Relaxed structures: SnSi5C6

One point defect at a time was put into SnSi5C6: C vacancy (site 1 of 6); C vacancy (site 3 of 6); Si vacancy (site 1 of 5). The perfect cell has 36 atoms. Its lattice was held, and the atoms relaxed.

A neutral C vacancy (site 1 of 6) in SnSi5C6 (Cm), 36-atom cell, relaxed in r2SCAN (VASP):
35
Lattice="-2.0309 0 7.2529 -5.8797 -4.7237 -0.0066 5.8797 -4.7237 0.0066" pbc="T T T"
C 2.636 -6.298 0.634
C -3.283 -4.732 0.753
C 2.597 -3.141 0.759
C -0.097 -7.878 1.089
C -0.097 -4.718 1.089
C -0.094 -1.575 1.073
Si 0.951 -6.298 1.473
Si -5.039 -4.724 1.568
Si 0.84 -3.149 1.574
Si -1.792 -1.575 1.941
Si -1.781 -7.875 1.996
Si -1.781 -4.722 1.996
C 3.965 -4.744 3.033
C -1.915 -3.129 3.027
C -1.752 -6.298 3.074
C -4.952 -4.684 3.427
C 0.928 -3.189 3.434
Sn 1.977 -4.923 3.942
Sn -3.903 -2.95 3.935
Sn -3.7 -6.298 4.032
Si -6.54 -4.734 4.431
Si -0.66 -3.139 4.437
Si -0.573 -6.298 4.61
C -0.772 -7.921 5.603
C -0.772 -4.676 5.603
C -0.746 -1.575 5.553
C -3.438 -6.298 6.139
C 2.431 -4.723 6.09
C -3.449 -3.15 6.083
Si -2.459 -7.889 6.501
Si -2.459 -4.708 6.501
Si -2.457 -1.575 6.488
Si -5.194 -6.298 6.904
Si 0.707 -4.701 6.882
Si -5.173 -3.172 6.875

A neutral C vacancy (site 1 of 6) in SnSi5C6 (Cm), 36-atom cell, relaxed in PBEsol (VASP):
35
Lattice="-2.0319 0 7.2522 -5.8771 -4.7243 -0.0051 5.8771 -4.7243 0.0051" pbc="T T T"
C 2.63 -6.299 0.647
C -3.283 -4.732 0.753
C 2.594 -3.142 0.758
C -0.096 -7.877 1.091
C -0.096 -4.721 1.091
C -0.093 -1.575 1.074
Si 0.933 -6.299 1.477
Si -5.036 -4.724 1.569
Si 0.841 -3.15 1.574
Si -1.792 -1.575 1.942
Si -1.784 -7.875 1.993
Si -1.784 -4.723 1.993
C 3.966 -4.74 3.032
C -1.912 -3.133 3.027
C -1.756 -6.299 3.071
C -4.946 -4.682 3.432
C 0.931 -3.192 3.437
Sn 1.99 -4.921 3.947
Sn -3.887 -2.952 3.941
Sn -3.697 -6.299 4.027
Si -6.535 -4.732 4.436
Si -0.658 -3.142 4.441
Si -0.574 -6.299 4.595
C -0.771 -7.919 5.601
C -0.771 -4.679 5.601
C -0.748 -1.575 5.553
C -3.442 -6.299 6.135
C 2.426 -4.724 6.088
C -3.451 -3.15 6.083
Si -2.46 -7.887 6.496
Si -2.46 -4.711 6.496
Si -2.457 -1.575 6.485
Si -5.198 -6.299 6.901
Si 0.699 -4.703 6.881
Si -5.178 -3.171 6.876

A neutral C vacancy (site 3 of 6) in SnSi5C6 (Cm), 36-atom cell, relaxed in r2SCAN (VASP):
35
Lattice="-2.0309 0 7.2529 -5.8797 -4.7237 -0.0066 5.8797 -4.7237 0.0066" pbc="T T T"
C 2.613 -6.311 0.723
C -3.434 -4.724 0.681
C 2.613 -3.136 0.723
C -0.107 -7.858 1.079
C -0.107 -1.59 1.079
Si 0.922 -6.346 1.563
Si -5.073 -4.724 1.582
Si 0.922 -3.101 1.563
Si -1.898 -4.724 1.811
Si -1.789 -7.852 1.954
Si -1.789 -1.595 1.954
C -1.871 -6.268 2.977
C 4.016 -4.724 3.002
C -1.871 -3.179 2.977
C 0.939 -6.283 3.404
C -4.934 -4.724 3.427
C 0.939 -3.165 3.404
Sn -3.714 -6.285 4.048
Sn 2.162 -4.724 4.027
Sn -3.714 -3.163 4.048
Si -0.631 -6.269 4.416
Si -6.497 -4.724 4.406
Si -0.631 -3.179 4.416
C -0.761 -7.859 5.519
C -0.761 -1.589 5.519
C -0.749 -4.724 5.589
C 2.451 -4.724 6.139
C -3.443 -6.287 6.19
C -3.443 -3.161 6.19
Si -2.442 -7.865 6.504
Si -2.442 -1.582 6.504
Si -2.496 -4.724 6.844
Si -5.227 -6.295 6.874
Si 0.683 -4.724 6.889
Si -5.227 -3.152 6.874

A neutral C vacancy (site 3 of 6) in SnSi5C6 (Cm), 36-atom cell, relaxed in PBEsol (VASP):
35
Lattice="-2.0319 0 7.2522 -5.8771 -4.7243 -0.0051 5.8771 -4.7243 0.0051" pbc="T T T"
C 2.598 -6.307 0.722
C -3.392 -4.724 0.702
C 2.598 -3.142 0.722
C -0.113 -7.887 1.077
C -0.113 -1.562 1.077
Si 0.865 -6.347 1.526
Si 0.865 -3.101 1.526
Si -5.058 -4.724 1.591
Si -1.884 -4.724 1.882
Si -1.798 -7.862 1.954
Si -1.798 -1.586 1.954
C -1.879 -6.281 2.995
C 4.009 -4.724 3.009
C -1.879 -3.167 2.995
C 0.92 -6.278 3.382
C -4.926 -4.724 3.438
C 0.92 -3.171 3.382
Sn 2.149 -4.724 4.007
Sn -3.726 -6.299 4.052
Sn -3.726 -3.15 4.052
Si -0.633 -6.281 4.423
Si -6.495 -4.724 4.417
Si -0.633 -3.168 4.423
C -0.751 -7.865 5.529
C -0.751 -1.584 5.529
C -0.752 -4.724 5.586
C 2.442 -4.724 6.117
C -3.424 -6.278 6.197
C -3.424 -3.171 6.197
Si -2.439 -7.873 6.499
Si -2.439 -1.575 6.499
Si -2.404 -4.724 6.774
Si -5.21 -6.293 6.885
Si 0.685 -4.724 6.888
Si -5.21 -3.156 6.885

A neutral Si vacancy (site 1 of 5) in SnSi5C6 (Cm), 36-atom cell, relaxed in r2SCAN (VASP):
35
Lattice="-2.0309 0 7.2529 -5.8797 -4.7237 -0.0066 5.8797 -4.7237 0.0066" pbc="T T T"
C 2.532 -6.298 0.74
C -3.24 -4.77 0.791
C 2.64 -3.103 0.798
C -0.087 -7.958 1.033
C -0.088 -4.638 1.033
C -0.131 -1.575 1.067
Si 0.748 -6.298 1.474
Si -5.012 -4.773 1.568
Si 0.868 -3.1 1.575
Si -1.717 -7.901 1.98
Si -1.717 -4.695 1.98
Si -1.837 -1.575 1.966
C -1.367 -6.298 2.987
C 3.931 -4.757 3.058
C -1.949 -3.116 3.052
C 0.358 -6.298 3.292
C -4.889 -4.825 3.417
C 0.991 -3.048 3.424
Sn -3.44 -6.298 4.009
Sn 1.892 -4.815 4.003
Sn -3.988 -3.057 3.996
Si -6.49 -4.783 4.393
Si -0.61 -3.09 4.4
C -0.74 -1.575 5.612
C -0.732 -8.197 5.699
C -0.732 -4.4 5.699
C -3.352 -6.298 6.131
C 2.377 -4.753 6.096
C -3.502 -3.12 6.09
Si -2.429 -7.953 6.471
Si -2.429 -4.644 6.471
Si -2.478 -1.575 6.494
Si -5.132 -6.298 6.908
Si 0.672 -4.688 6.928
Si -5.208 -3.185 6.922

A neutral Si vacancy (site 1 of 5) in SnSi5C6 (Cm), 36-atom cell, relaxed in PBEsol (VASP):
35
Lattice="-2.0319 0 7.2522 -5.8771 -4.7243 -0.0051 5.8771 -4.7243 0.0051" pbc="T T T"
C 2.532 -6.299 0.747
C -3.235 -4.773 0.793
C 2.642 -3.101 0.798
C -0.086 -7.962 1.032
C -0.086 -4.636 1.032
C -0.133 -1.575 1.066
Si 0.745 -6.299 1.473
Si -5.006 -4.776 1.566
Si 0.871 -3.098 1.571
Si -1.718 -7.902 1.984
Si -1.718 -4.697 1.984
Si -1.837 -1.575 1.967
C -1.327 -6.299 2.999
C 3.923 -4.757 3.061
C -1.954 -3.117 3.056
C 0.303 -6.299 3.296
C -4.882 -4.831 3.42
C 0.995 -3.043 3.425
Sn -3.42 -6.299 4.004
Sn 1.882 -4.821 4
Sn -3.995 -3.053 3.995
Si -6.489 -4.786 4.399
Si -0.612 -3.088 4.404
C -0.74 -1.575 5.61
C -0.729 -8.184 5.694
C -0.729 -4.414 5.694
C -3.355 -6.299 6.128
C 2.373 -4.754 6.09
C -3.504 -3.12 6.085
Si -2.431 -7.951 6.464
Si -2.431 -4.647 6.464
Si -2.476 -1.575 6.488
Si -5.132 -6.299 6.901
Si 0.669 -4.69 6.931
Si -5.209 -3.183 6.925
